Computed properties of Mn2CuPb (F-43m)

This crystal was built from Mn2CoIn (F-43m) by replacing Co by Cu, then replacing In by Pb.

How was it computed?
VASP relaxed the cell in PBEsol, with PBE PAW potentials (Mn_pv, Cu, Pb_d), a 500 eV cutoff, Gaussian smearing of 0.1 eV. A copy was also relaxed with the machine-learned potential PET-OMat-S and r2SCAN (GPAW).

Computing times, on virtual CPUs of a shared AMD EPYC server
Method | k-points | One run
PBEsol (VASP) | 10×10×10 | not given
r2SCAN (GPAW) | 10×10×10 | 1.7 min on 8 CPUs
MVS (VASP) | 10×10×10 | not given
PET-OMat-S | n/a | under 1 s on 1 CPU
PBEsol+DMFT (w2dynamics) | 16×16×16 | not given
One run is the wall time to compute the 4-atom cell from scratch, at fixed geometry with those k-points, plus any analysis of its bands, orbitals and charges, which differs between methods. DMFT's k-points and times are for primitive cells, which can have fewer atoms, and one run covers its bands and all the iterations of its loop.

A machine-learned potential finds that this structure, once disturbed, distorts and gains at least 93 meV per atom. The formation energy's elemental references include antiferromagnetic fcc Mn. The density of states is a broadened average over interpolated bands, and can be 20% or more from the value at the Fermi level itself. Bulk Mn2CuPb was computed with one antiparallel order, which can lower its symmetry. At its relaxed geometry under PBEsol, the parallel order ends about 310 meV per magnetic atom higher, and no other order was tried.

Where are the atoms?
The crystal is cubic (F-43m). Its primitive cell in JSON:
{"lattice_angstrom": [[-2.21, -2.21, 3.1254], [0.0, -4.4199, 0.0], [2.21, -2.21, 3.1254]], "species": ["Mn", "Mn", "Cu", "Pb"], "fractional": [[0.0, 0.0, 0.0], [0.75, 0.75, 0.75], [0.5, 0.5, 0.5], [0.25, 0.25, 0.25]]}

What does the calculation predict?
Formation energy (eV/atom): PBEsol gives 0.406, PET-OMat-S gives 0.495, r2SCAN gives 0.182
Spin moment per atom (μB): PBEsol gives 0.11, r2SCAN gives 0.09
Volume per atom (Å³): PBEsol gives 15.26, PET-OMat-S gives 16.33, r2SCAN gives 16.68
Density of states at E_F (states/eV per atom): PBEsol gives 0.53, r2SCAN gives 0.41

It has no band gap in PBEsol, and the states at the Fermi level are mainly Mn d. Dynamical mean-field theory (PBEsol+DMFT in w2dynamics; U = 6 eV and J = 0.76 eV on Mn d) describes the paramagnet at 600 K. Such results depend on U and J. The paramagnet is a bad metal, in which d electrons of Mn scatter too strongly to form quasiparticles, so it has no mass enhancement. It has unscreened d moments of up to 3.5 μB.

What is known of its stability?
At 0 K, PET-OMat-S finds almost no stiffness against one strain. In PBEsol it is unstable against its elements.